Relaxed structures: V6IrAl

One point defect at a time was put into V6IrAl: Ir-on-Al antisite; V vacancy; H interstitial. The perfect cell has 32 atoms. Its lattice was held, and the atoms relaxed.

A neutral Ir-on-Al antisite in V6IrAl (Pm-3), 32-atom cell, relaxed in r2SCAN:
{"group": "Im-3", "cell": {"a": 9.52}, "sites": [["Al", "6b", 0, 0, 0.5], ["Ir", "2a", 0, 0, 0], ["Ir", "8c", 0.25, 0.25, 0.25], ["V", "24g", 0, 0.2496, 0.3729], ["V", "24g", 0, 0.2498, 0.1251]]}

A neutral Ir-on-Al antisite in V6IrAl (Pm-3), 32-atom cell, relaxed in PBEsol:
{"group": "Im-3", "cell": {"a": 9.466}, "sites": [["Al", "6b", 0, 0, 0.5], ["Ir", "2a", 0, 0, 0], ["Ir", "8c", 0.25, 0.25, 0.25], ["V", "24g", 0, 0.2496, 0.373], ["V", "24g", 0, 0.2498, 0.1256]]}

A neutral V vacancy in V6IrAl (Pm-3), 32-atom cell, relaxed in r2SCAN:
{"group": "Imm2", "cell": {"a": 9.52, "b": 9.52, "c": 9.52}, "sites": [["Al", "4d", 0, 0.2493, 0.502], ["Al", "4d", 0, 0.2532, 0.9988], ["Ir", "4c", 0.2479, 0.5, 0.7459], ["Ir", "4c", 0.2495, 0.5, 0.2499], ["V", "2a", 0, 0, 0.1248], ["V", "2a", 0, 0, 0.3729], ["V", "2a", 0, 0, 0.6277], ["V", "2a", 0, 0, 0.874], ["V", "2b", 0, 0.5, 0.1273], ["V", "2b", 0, 0.5, 0.3825], ["V", "2b", 0, 0.5, 0.8603], ["V", "8e", 0.1245, 0.2532, 0.252], ["V", "8e", 0.1282, 0.249, 0.7505], ["V", "8e", 0.2459, 0.1256, 0.0011], ["V", "8e", 0.249, 0.3774, 0.9992]]}

A neutral V vacancy in V6IrAl (Pm-3), 32-atom cell, relaxed in PBEsol:
{"group": "Imm2", "cell": {"a": 9.466, "b": 9.466, "c": 9.466}, "sites": [["Al", "4d", 0, 0.2512, 0.5024], ["Al", "4d", 0, 0.2527, 0.9993], ["Ir", "4c", 0.2482, 0.5, 0.7464], ["Ir", "4c", 0.2499, 0.5, 0.2497], ["V", "2a", 0, 0, 0.1259], ["V", "2a", 0, 0, 0.3734], ["V", "2a", 0, 0, 0.6272], ["V", "2a", 0, 0, 0.8737], ["V", "2b", 0, 0.5, 0.1266], ["V", "2b", 0, 0.5, 0.3783], ["V", "2b", 0, 0.5, 0.8605], ["V", "8e", 0.1248, 0.2529, 0.252], ["V", "8e", 0.1278, 0.2492, 0.7509], ["V", "8e", 0.2461, 0.1249, 0.0009], ["V", "8e", 0.2494, 0.3768, 0.9993]]}

A neutral H interstitial in V6IrAl (Pm-3), 32-atom cell, relaxed in r2SCAN:
{"group": "Imm2", "cell": {"a": 9.52, "b": 9.52, "c": 9.52}, "sites": [["Al", "4c", 0.2496, 0.5, 0.7463], ["Al", "4c", 0.2497, 0.5, 0.2478], ["H", "2a", 0, 0, 0.6276], ["Ir", "4d", 0, 0.2508, 0.9991], ["Ir", "4d", 0, 0.2513, 0.4981], ["V", "4c", 0.1223, 0.5, 0.9972], ["V", "4c", 0.1237, 0.5, 0.4971], ["V", "4c", 0.1238, 0, 0.9978], ["V", "4c", 0.1282, 0, 0.4936], ["V", "4d", 0, 0.1265, 0.2487], ["V", "4d", 0, 0.1314, 0.7541], ["V", "4d", 0, 0.3734, 0.2489], ["V", "4d", 0, 0.3748, 0.7474], ["V", "8e", 0.2498, 0.2498, 0.1207], ["V", "8e", 0.2499, 0.2489, 0.374]]}

A neutral H interstitial in V6IrAl (Pm-3), 32-atom cell, relaxed in PBEsol:
{"group": "Imm2", "cell": {"a": 9.466, "b": 9.466, "c": 9.466}, "sites": [["Al", "4c", 0.2498, 0.5, 0.7462], ["Al", "4c", 0.2499, 0, 0.7476], ["H", "2a", 0, 0, 0.6279], ["Ir", "4d", 0, 0.251, 0.9992], ["Ir", "4d", 0, 0.251, 0.4982], ["V", "4c", 0.1226, 0.5, 0.9972], ["V", "4c", 0.1237, 0, 0.9977], ["V", "4c", 0.1238, 0.5, 0.4968], ["V", "4c", 0.1286, 0, 0.4934], ["V", "4d", 0, 0.1266, 0.2488], ["V", "4d", 0, 0.132, 0.7545], ["V", "4d", 0, 0.3734, 0.2491], ["V", "4d", 0, 0.3752, 0.7473], ["V", "8e", 0.2499, 0.2496, 0.1207], ["V", "8e", 0.25, 0.2511, 0.874]]}
